Tetragonal Cu2CdSnO4 from first principles

Cu2CdSnO4 was derived from Mg2CdSnO4 (P4mm; itself made from SnO by substitution) by replacing Mg by Cu.

PBE: plane-wave DFT (VASP), gave the structure
MACE-MPA-0: machine-learned potential, relaxed for itself

Computing times, on virtual CPUs of a shared server
Method | k-points | One run
PBE (VASP) | 10×10×6 | 4.6 min on 12 CPUs
MACE-MPA-0 | n/a | under 1 s on 1 CPU
One run is the wall time to compute the 8-atom cell from scratch, at fixed geometry with those k-points, plus any analysis of its bands, orbitals and charges, which differs between methods.

A machine-learned potential finds that this structure, once disturbed, distorts and gains at least 101 meV per atom. The density of states is a broadened average over interpolated bands, and can be 20% or more from the value at the Fermi level itself. PBE often misses the gap of magnetic compounds like this one. The spins were started parallel, and another order may lie lower.

The crystal is tetragonal (P4mm). Its primitive cell in JSON:
{"lattice_angstrom": [[3.884, 0.0, 0.0], [0.0, 3.884, 0.0], [0.0, 0.0, 8.2483]], "species": ["O", "O", "O", "O", "Cu", "Cu", "Cd", "Sn"], "fractional": [[0.5, 0.0, 0.965], [0.0, 0.5, 0.965], [0.5, 0.0, 0.533], [0.0, 0.5, 0.533], [0.0, 0.0, 0.5809], [0.5, 0.5, 0.9268], [0.0, 0.0, 0.0968], [0.5, 0.5, 0.3996]]}

Formation energy (eV/atom): PBE gives −0.663, MACE-MPA-0 gives −0.793
Spin moment per atom (μB): PBE gives 0.04
Volume per atom (Å³): PBE gives 15.55, MACE-MPA-0 gives 15.42
Density of states at E_F (states/eV per atom): PBE gives 0.29

It has no band gap in PBE, and the states at the Fermi level are mainly Cu d and O p.

At 0 K, MACE-MPA-0 finds a vibration that is very soft or unstable.